Relaxed structures: Bi3SbTe6

In Bi3SbTe6, one Bi atom in 12 (site 2 of 3) was replaced by Si, Zr or Sn. All runs used one cell of 40 atoms, in which the atoms and the lattice relaxed.

Bi3SbTe6 (P21/m), relaxed in r2SCAN:
{"group": "P2_1/m", "cell": {"a": 13.17, "b": 4.375, "c": 13.613, "beta": 108.95}, "sites": [["Bi", "2e", 0.0562, 0.75, 0.3315], ["Bi", "2e", 0.3511, 0.25, 0.4383], ["Bi", "2e", 0.4254, 0.75, 0.8579], ["Sb", "2e", 0.1841, 0.25, 0.9621], ["Te", "2e", 0.0291, 0.75, 0.883], ["Te", "2e", 0.1306, 0.25, 0.4877], ["Te", "2e", 0.247, 0.75, 0.2672], ["Te", "2e", 0.2476, 0.25, 0.7829], ["Te", "2e", 0.3891, 0.75, 0.064], ["Te", "2e", 0.4355, 0.75, 0.6118]]}

Si substituting for Bi (site 2 of 3) in Bi3SbTe6 (P21/m), 1 in 12, relaxed in r2SCAN:
40
Lattice="0 -8.704 0 13.1474 0 -0.0256 -4.3715 4.352 12.759" pbc="T T T"
Sb 10.562 -5.44 0.348
Sb 10.565 -1.088 0.38
Te 4.832 -5.44 0.83
Te 4.831 -1.088 0.85
Te 12.245 -7.596 1.388
Te 12.245 -3.284 1.388
Bi 6.935 -7.618 1.797
Bi 6.935 -3.262 1.797
Te 8.964 -5.44 2.675
Te 8.981 -1.088 2.721
Te 2.04 -5.44 3.399
Te 2.068 -1.088 3.411
Bi -0.757 -5.44 4.241
Bi -0.726 -1.088 4.226
Te 5.705 -3.272 4.949
Te 5.705 1.096 4.949
Bi 2.686 -3.299 5.627
Bi 2.686 1.123 5.627
Te -0.444 -3.257 6.253
Te -0.444 1.081 6.253
Te 9.134 -5.44 6.436
Te 9.167 -1.088 6.461
Bi 6.022 -5.44 7.205
Bi 6.086 -1.088 7.17
Te 3.052 -1.088 7.826
Te 3.015 -5.44 7.889
Bi 9.532 -3.284 8.449
Bi 9.532 1.108 8.449
Te 6.757 -3.261 9.374
Te 6.757 1.085 9.374
Te 0.047 -3.527 10.081
Te 0.047 1.351 10.081
Bi 1.859 -1.088 10.915
Te -3.338 -1.088 11.169
Te -3.473 3.264 11.237
Si 1.686 3.264 11.299
Te 3.749 -3.46 11.812
Te 3.749 1.284 11.812
Sb -1.738 -3.293 12.261
Sb -1.738 1.117 12.261

Si substituting for Bi (site 2 of 3) in Bi3SbTe6 (P21/m), 1 in 12, relaxed in PBEsol:
40
Lattice="0 -8.5761 0 12.7737 0 0.0186 -4.2054 4.2881 12.2006" pbc="T T T"
Sb 10.147 -5.36 0.088
Sb 10.366 -1.072 0.178
Te 4.688 -1.072 0.771
Te 4.6 -5.36 0.937
Te 11.979 -7.453 1.317
Te 11.979 -3.268 1.317
Bi 6.757 -7.519 1.78
Bi 6.757 -3.202 1.78
Te 8.769 -5.36 2.582
Te 8.827 -1.072 2.601
Te 1.936 -5.36 3.118
Te 2.134 -1.072 3.215
Bi -0.755 -1.072 3.85
Bi -0.886 -5.36 3.974
Te 5.603 -3.249 4.839
Te 5.603 1.105 4.839
Bi 2.569 -3.281 5.388
Bi 2.569 1.137 5.388
Te -0.508 -3.174 5.985
Te -0.508 1.03 5.985
Te 8.833 -5.36 6.131
Te 8.924 -1.072 6.133
Bi 5.975 -1.072 7.017
Bi 5.883 -5.36 7.127
Te 2.907 -1.072 7.509
Te 2.822 -5.36 7.773
Bi 9.477 -3.228 8.123
Bi 9.477 1.084 8.123
Te 6.716 -3.201 9.222
Te 6.716 1.057 9.222
Te -0.006 -3.451 9.626
Te -0.006 1.307 9.626
Bi 1.81 -1.072 10.455
Si 1.689 3.216 10.562
Te -3.302 -1.072 10.696
Te -3.407 3.216 10.744
Te 3.836 -3.353 11.259
Te 3.836 1.209 11.259
Sb -1.72 -3.238 11.924
Sb -1.72 1.093 11.924

Zr substituting for Bi (site 2 of 3) in Bi3SbTe6 (P21/m), 1 in 12, relaxed in r2SCAN:
40
Lattice="0 -8.8159 0 13.1151 0 0.0496 -4.289 4.408 12.7421" pbc="T T T"
Sb 10.809 -5.51 0.498
Sb 10.73 -1.102 0.481
Te 4.86 -1.102 0.725
Te 4.799 -5.51 0.89
Te 12.29 -7.721 1.575
Te 12.29 -3.299 1.575
Bi 6.932 -7.725 1.736
Bi 6.932 -3.295 1.736
Te 8.93 -5.51 2.644
Te 8.957 -1.102 2.692
Te 2.088 -5.51 3.517
Te 2.124 -1.102 3.625
Bi -0.735 -5.51 4.259
Bi -0.753 -1.102 4.297
Te 5.688 -3.338 5.034
Te 5.688 1.134 5.034
Bi 2.691 -3.311 5.726
Bi 2.691 1.108 5.726
Te -0.491 -3.314 6.262
Te -0.491 1.11 6.262
Te 9.056 -5.51 6.5
Te 9.159 -1.102 6.485
Bi 6.098 -1.102 7.203
Bi 6.066 -5.51 7.321
Te 3.075 -1.102 7.891
Te 2.956 -5.51 8.142
Bi 9.554 -3.305 8.465
Bi 9.554 1.101 8.465
Te 6.797 -3.281 9.418
Te 6.797 1.077 9.418
Te 0.022 -3.445 10.015
Te 0.022 1.241 10.015
Bi 1.827 -1.102 10.932
Zr 1.976 3.306 10.963
Te -3.329 -1.102 11.158
Te -3.379 3.306 11.165
Te 3.863 -3.427 11.765
Te 3.863 1.223 11.765
Sb -1.743 -3.319 12.226
Sb -1.743 1.115 12.226

Zr substituting for Bi (site 2 of 3) in Bi3SbTe6 (P21/m), 1 in 12, relaxed in PBEsol:
40
Lattice="0 -8.6908 0 12.743 0 0.0371 -4.1775 4.3454 12.2188" pbc="T T T"
Sb 10.493 -5.432 0.244
Sb 10.386 -1.086 0.218
Te 4.666 -1.086 0.736
Te 4.568 -5.432 0.934
Te 11.985 -7.612 1.453
Te 11.985 -3.251 1.453
Bi 6.713 -7.618 1.765
Bi 6.713 -3.245 1.765
Te 8.728 -5.432 2.534
Te 8.748 -1.086 2.581
Te 1.907 -5.432 3.133
Te 1.944 -1.086 3.228
Bi -0.909 -5.432 4.042
Bi -0.908 -1.086 4.106
Te 5.622 -3.296 4.831
Te 5.622 1.124 4.831
Bi 2.583 -3.269 5.317
Bi 2.583 1.096 5.317
Te -0.469 -3.282 6.072
Te -0.469 1.11 6.072
Te 8.836 -5.432 6.172
Te 8.936 -1.086 6.161
Bi 5.951 -1.086 7.008
Bi 5.916 -5.432 7.123
Te 2.908 -1.086 7.485
Te 2.782 -5.432 7.7
Bi 9.464 -3.265 8.141
Bi 9.464 1.092 8.141
Te 6.69 -3.237 9.194
Te 6.69 1.064 9.194
Te -0.019 -3.402 9.669
Te -0.019 1.229 9.669
Bi 1.784 -1.086 10.471
Zr 1.954 3.259 10.478
Te -3.333 -1.086 10.732
Te -3.361 3.259 10.729
Te 3.858 -3.389 11.259
Te 3.858 1.216 11.259
Sb -1.767 -3.26 11.949
Sb -1.767 1.088 11.949

Sn substituting for Bi (site 2 of 3) in Bi3SbTe6 (P21/m), 1 in 12, relaxed in r2SCAN:
40
Lattice="0 -8.7367 0 13.1602 0 -0.0762 -4.4242 4.3683 12.8116" pbc="T T T"
Sb 10.531 -5.46 0.346
Sb 10.574 -1.092 0.384
Te 4.841 -5.46 0.798
Te 4.856 -1.092 0.803
Te 12.264 -7.655 1.375
Te 12.264 -3.266 1.375
Bi 6.936 -7.655 1.763
Bi 6.936 -3.266 1.763
Te 8.97 -5.46 2.697
Te 8.969 -1.092 2.712
Te 2.077 -5.46 3.404
Te 2.12 -1.092 3.464
Bi -0.743 -5.46 4.176
Bi -0.725 -1.092 4.18
Te 5.683 -3.286 4.957
Te 5.683 1.102 4.957
Bi 2.658 -3.299 5.64
Bi 2.658 1.115 5.64
Te -0.481 -3.281 6.203
Te -0.481 1.097 6.203
Te 9.109 -5.46 6.499
Te 9.15 -1.092 6.498
Bi 6.031 -5.46 7.208
Bi 6.061 -1.092 7.16
Te 3.019 -1.092 7.836
Te 2.995 -5.46 7.932
Bi 9.476 -3.278 8.511
Bi 9.476 1.094 8.511
Te 6.689 -3.27 9.385
Te 6.689 1.086 9.385
Te -0.169 -3.32 9.993
Te -0.169 1.136 9.993
Bi 1.79 -1.092 10.929
Sn 1.786 3.276 10.97
Te -3.488 -1.092 11.316
Te -3.5 3.276 11.308
Te 3.873 -3.29 11.909
Te 3.873 1.106 11.909
Sb -1.781 -3.284 12.309
Sb -1.781 1.1 12.309

Sn substituting for Bi (site 2 of 3) in Bi3SbTe6 (P21/m), 1 in 12, relaxed in PBEsol:
40
Lattice="0 -8.6056 0 12.7858 0 0.0011 -4.2259 4.3028 12.3211" pbc="T T T"
Sb 10.299 -5.379 0.201
Sb 10.369 -1.076 0.25
Te 4.601 -5.378 0.885
Te 4.614 -1.076 0.898
Te 12.013 -7.528 1.426
Te 12.013 -3.229 1.426
Bi 6.758 -7.537 1.761
Bi 6.758 -3.22 1.761
Te 8.774 -5.379 2.619
Te 8.777 -1.076 2.631
Te 1.931 -5.378 3.12
Te 1.985 -1.076 3.159
Bi -0.846 -1.076 4.04
Bi -0.873 -5.378 4.062
Te 5.644 -3.238 4.82
Te 5.644 1.086 4.82
Bi 2.598 -3.253 5.33
Bi 2.598 1.102 5.33
Te -0.434 -3.224 6.089
Te -0.434 1.073 6.089
Te 8.938 -5.378 6.212
Te 8.971 -1.076 6.214
Bi 5.964 -1.076 7.033
Bi 5.934 -5.379 7.069
Te 2.91 -1.076 7.523
Te 2.893 -5.378 7.615
Bi 9.436 -3.227 8.233
Bi 9.436 1.076 8.233
Te 6.647 -3.223 9.226
Te 6.647 1.071 9.226
Te -0.179 -3.279 9.684
Te -0.179 1.128 9.684
Bi 1.777 -1.076 10.53
Sn 1.783 3.227 10.582
Te -3.446 -1.076 10.868
Te -3.447 3.227 10.868
Te 3.94 -3.242 11.414
Te 3.94 1.091 11.414
Sb -1.778 -3.232 12.05
Sb -1.778 1.08 12.05
